SrAl2ZrO6 (P-3m1)

This crystal was built from SrAl2HfO6 (P-3m1; itself made from YAlO3 by substitution) by replacing Hf by Zr.

Method
VASP relaxed the cell in PBE, with PBE PAW potentials (O, Al, Sr_sv, Zr_sv), a 520 eV cutoff, Gaussian smearing of 0.1 eV. A copy was also relaxed with the machine-learned potential MACE-MPA-0.

Computing times, on virtual CPUs of a shared server
Method | k-points | One run
PBE (VASP) | 11×11×3 | 2.7 min on 1 CPU
MACE-MPA-0 | n/a | under 1 s on 1 CPU
One run is the wall time to compute the 10-atom cell from scratch, at fixed geometry with those k-points, plus any analysis of its bands, orbitals and charges, which differs between methods.

A machine-learned potential finds that this structure, once disturbed, distorts and gains at least 117 meV per atom.

Properties
Property | PBE | MACE-MPA-0
Band gap (eV) | 2.31 | n/a
Formation energy (eV/atom) | −2.930 | −3.052
Volume per atom (Å³) | 12.39 | 12.41
Bulk modulus (GPa) | n/a | 149
Harmonic-mean electron mass (m_e) | 1.898 | n/a
Harmonic-mean hole mass (m_e) | 1.47 | n/a

In PBE the gap is indirect; the valence edge is mainly O p; the conduction edge is mainly Zr d.

Stability
At 0 K, MACE-MPA-0 finds it unstable, with imaginary vibration in a supercell of 40 atoms (down to 79i cm⁻¹).

Structure
The crystal is trigonal (P-3m1). Its primitive cell in extended XYZ format, in Å:
10
Lattice="3.5168 0 0 -1.7584 3.0456 0 0 0 11.5638" pbc="T T T"
O 1.758 1.015 10.165
O 0 2.03 5
O 0 2.03 1.399
O 1.758 1.015 6.564
O 0 0 8.085
O 0 0 3.479
Al 0 2.03 3.103
Al 1.758 1.015 8.461
Sr 0 0 0
Zr 0 0 5.782

Sr has 6 O at 2.47 Å; Zr has 8 O at 2.18 to 2.30 Å; Al has 5 O at 1.70 to 2.06 Å.